Relaxed structures: NaLiNb2O6

In NaLiNb2O6, a fraction x of the Nb atoms was replaced by Ta. Every composition used one cell of 10 atoms with 2 of these sites, and the atoms and the lattice relaxed.

NaLiNb2O6 (R3), relaxed in PBE (SIESTA):
{"group": "R3", "cell": {"a": 5.409, "c": 13.987}, "sites": [["Li", "3a", 0, 0, 0.2154], ["Na", "3a", 0, 0, 0.7377], ["Nb", "3a", 0, 0, 0.5009], ["Nb", "3a", 0, 0, 0.9975], ["O", "9b", 0.0026, 0.3978, 0.2663], ["O", "9b", 0.0094, 0.5813, 0.7687]]}

NaLiTaNbO6 (R3), relaxed in PBE (SIESTA):
{"group": "R3", "cell": {"a": 5.403, "c": 13.906}, "sites": [["Li", "3a", 0, 0, 0.2187], ["Na", "3a", 0, 0, 0.7402], ["Nb", "3a", 0, 0, 0.5026], ["O", "9b", 0.0026, 0.3983, 0.2648], ["O", "9b", 0.0094, 0.5795, 0.7669], ["Ta", "3a", 0, 0, 0.9996]]}
